Relaxed structures: HCl

Hydrostatic pressure was applied to HCl. The atoms and the lattice relaxed at each pressure.

HCl (I4mm), unstable to distortion according to a learned potential, relaxed in r2SCAN+D3(BJ) (VASP) (doubtful):
{"group": "I4mm", "cell": {"a": 3.844, "c": 5.178}, "sites": [["Cl", "2a", 0, 0, 0.9579], ["H", "2a", 0, 0, 0.7101]]}

HCl (I4mm), unstable to distortion according to a learned potential, relaxed in rev-vdW-DF2 (VASP):
{"group": "I4mm", "cell": {"a": 3.844, "c": 5.229}, "sites": [["Cl", "2a", 0, 0, 0.9579], ["H", "2a", 0, 0, 0.7101]]}

HCl (I4mm), unstable to distortion according to a learned potential, relaxed in LDA (GPAW):
{"group": "I4mm", "cell": {"a": 3.575, "c": 4.967}, "sites": [["Cl", "2a", 0, 0, 0.9658], ["H", "2a", 0, 0, 0.7022]]}

HCl (I4mm), at 1 GPa, relaxed in r2SCAN+D3(BJ) (VASP) (doubtful):
{"group": "I4mm", "cell": {"a": 3.7, "c": 5.03}, "sites": [["Cl", "2a", 0, 0, 0.9616], ["H", "2a", 0, 0, 0.7064]]}

HCl (I4mm), at 1 GPa, relaxed in rev-vdW-DF2 (VASP):
{"group": "I4mm", "cell": {"a": 3.692, "c": 5.066}, "sites": [["Cl", "2a", 0, 0, 0.9619], ["H", "2a", 0, 0, 0.7061]]}

HCl (I4mm), at 1 GPa, relaxed in LDA (GPAW):
{"group": "I4mm", "cell": {"a": 3.495, "c": 4.879}, "sites": [["Cl", "2a", 0, 0, 0.9683], ["H", "2a", 0, 0, 0.6997]]}

HCl (I4mm), at 2 GPa, relaxed in r2SCAN+D3(BJ) (VASP) (doubtful):
{"group": "I4mm", "cell": {"a": 3.613, "c": 4.938}, "sites": [["Cl", "2a", 0, 0, 0.964], ["H", "2a", 0, 0, 0.704]]}

HCl (I4mm), at 2 GPa, relaxed in rev-vdW-DF2 (VASP):
{"group": "I4mm", "cell": {"a": 3.602, "c": 4.965}, "sites": [["Cl", "2a", 0, 0, 0.9646], ["H", "2a", 0, 0, 0.7034]]}

HCl (I4mm), at 2 GPa, relaxed in LDA (GPAW):
{"group": "I4mm", "cell": {"a": 3.438, "c": 4.814}, "sites": [["Cl", "2a", 0, 0, 0.9702], ["H", "2a", 0, 0, 0.6978]]}

HCl (I4mm), at 3 GPa, relaxed in rev-vdW-DF2 (VASP):
{"group": "I4mm", "cell": {"a": 3.536, "c": 4.892}, "sites": [["Cl", "2a", 0, 0, 0.9665], ["H", "2a", 0, 0, 0.7015]]}

HCl (I4mm), at 3 GPa, relaxed in LDA (GPAW):
{"group": "I4mm", "cell": {"a": 3.392, "c": 4.762}, "sites": [["Cl", "2a", 0, 0, 0.9717], ["H", "2a", 0, 0, 0.6963]]}

HCl (I4mm), at 4 GPa, relaxed in r2SCAN+D3(BJ) (VASP) (doubtful):
{"group": "I4mm", "cell": {"a": 3.499, "c": 4.814}, "sites": [["Cl", "2a", 0, 0, 0.9673], ["H", "2a", 0, 0, 0.7007]]}

HCl (I4mm), at 4 GPa, relaxed in rev-vdW-DF2 (VASP):
{"group": "I4mm", "cell": {"a": 3.484, "c": 4.834}, "sites": [["Cl", "2a", 0, 0, 0.9682], ["H", "2a", 0, 0, 0.6998]]}

HCl (I4mm), at 4 GPa, relaxed in LDA (GPAW):
{"group": "I4mm", "cell": {"a": 3.354, "c": 4.718}, "sites": [["Cl", "2a", 0, 0, 0.973], ["H", "2a", 0, 0, 0.695]]}
